Relaxed structures: GeO2

A uniaxial stress strained GeO2 along [0001]. Positive strain is tensile. The atoms and the rest of the lattice relaxed, so that the only stress is the imposed one.

GeO2 (P3121), relaxed in AM05 (SIESTA):
{"group": "P3_121", "cell": {"a": 4.96, "c": 5.737}, "sites": [["Ge", "3a", 0, 0.45, "2/3"], ["O", "6c", 0.0779, 0.6901, 0.4162]]}

GeO2 (P3121), -1% uniaxial strain along [0001], relaxed in HSE06 (VASP):
{"group": "P3_121", "cell": {"a": 5.078, "c": 5.638}, "sites": [["Ge", "3a", 0, 0.455, "2/3"], ["O", "6c", 0.1064, 0.7048, 0.4279]]}

GeO2 (P3121), -1% uniaxial strain along [0001], relaxed in PBEsol (Quantum ESPRESSO):
{"group": "P3_121", "cell": {"a": 5.003, "c": 5.636}, "sites": [["Ge", "3a", 0, 0.4499, "2/3"], ["O", "6c", 0.0889, 0.6949, 0.4197]]}

GeO2 (P3121), -1% uniaxial strain along [0001], relaxed in r2SCAN (VASP):
{"group": "P3_121", "cell": {"a": 5.003, "c": 5.624}, "sites": [["Ge", "3a", 0, 0.4487, "2/3"], ["O", "6c", 0.0909, 0.6954, 0.4215]]}

GeO2 (P3121), -1% uniaxial strain along [0001], relaxed in AM05 (SIESTA):
{"group": "P3_121", "cell": {"a": 4.976, "c": 5.68}, "sites": [["Ge", "3a", 0, 0.4489, "2/3"], ["O", "6c", 0.078, 0.6904, 0.4152]]}

GeO2 (P3121), -2% uniaxial strain along [0001], relaxed in HSE06 (VASP):
{"group": "P3_121", "cell": {"a": 5.096, "c": 5.581}, "sites": [["Ge", "3a", 0, 0.4542, "2/3"], ["O", "6c", 0.1065, 0.7049, 0.4266]]}

GeO2 (P3121), -2% uniaxial strain along [0001], relaxed in PBEsol (Quantum ESPRESSO):
{"group": "P3_121", "cell": {"a": 5.02, "c": 5.579}, "sites": [["Ge", "3a", 0, 0.4491, "2/3"], ["O", "6c", 0.089, 0.6952, 0.4185]]}

GeO2 (P3121), -2% uniaxial strain along [0001], relaxed in r2SCAN (VASP):
{"group": "P3_121", "cell": {"a": 5.019, "c": 5.567}, "sites": [["Ge", "3a", 0, 0.4476, "2/3"], ["O", "6c", 0.0908, 0.6954, 0.4203]]}

GeO2 (P3121), -2% uniaxial strain along [0001], relaxed in AM05 (SIESTA):
{"group": "P3_121", "cell": {"a": 4.993, "c": 5.622}, "sites": [["Ge", "3a", 0, 0.4478, "2/3"], ["O", "6c", 0.0781, 0.6906, 0.4141]]}

GeO2 (P3121), -3% uniaxial strain along [0001], relaxed in HSE06 (VASP):
{"group": "P3_121", "cell": {"a": 5.108, "c": 5.524}, "sites": [["Ge", "3a", 0, 0.4531, "2/3"], ["O", "6c", 0.1059, 0.7047, 0.4255]]}

GeO2 (P3121), -3% uniaxial strain along [0001], relaxed in PBEsol (Quantum ESPRESSO):
{"group": "P3_121", "cell": {"a": 5.038, "c": 5.522}, "sites": [["Ge", "3a", 0, 0.4482, "2/3"], ["O", "6c", 0.0892, 0.6955, 0.4175]]}

GeO2 (P3121), -3% uniaxial strain along [0001], relaxed in r2SCAN (VASP):
{"group": "P3_121", "cell": {"a": 5.036, "c": 5.51}, "sites": [["Ge", "3a", 0, 0.4468, "2/3"], ["O", "6c", 0.0909, 0.6956, 0.4192]]}

GeO2 (P3121), -3% uniaxial strain along [0001], relaxed in AM05 (SIESTA):
{"group": "P3_121", "cell": {"a": 5.01, "c": 5.565}, "sites": [["Ge", "3a", 0, 0.4468, "2/3"], ["O", "6c", 0.0783, 0.6909, 0.4131]]}

GeO2 (P3121), -3% uniaxial strain along [0001], other dimensions held, relaxed in HSE06 (VASP):
{"group": "P3_121", "cell": {"a": 5.065, "c": 5.524}, "sites": [["Ge", "3a", 0, 0.4511, "2/3"], ["O", "6c", 0.1007, 0.7014, 0.4237]]}

GeO2 (P3121), -3% uniaxial strain along [0001], other dimensions held, relaxed in PBEsol (Quantum ESPRESSO):
{"group": "P3_121", "cell": {"a": 4.988, "c": 5.522}, "sites": [["Ge", "3a", 0, 0.4456, "2/3"], ["O", "6c", 0.083, 0.692, 0.4161]]}

GeO2 (P3121), -3% uniaxial strain along [0001], other dimensions held, relaxed in r2SCAN (VASP):
{"group": "P3_121", "cell": {"a": 4.989, "c": 5.51}, "sites": [["Ge", "3a", 0, 0.4447, "2/3"], ["O", "6c", 0.0853, 0.6926, 0.4179]]}

GeO2 (P3121), -3% uniaxial strain along [0001], other dimensions held, relaxed in AM05 (SIESTA):
{"group": "P3_121", "cell": {"a": 4.96, "c": 5.565}, "sites": [["Ge", "3a", 0, 0.4445, "2/3"], ["O", "6c", 0.0722, 0.6877, 0.4121]]}
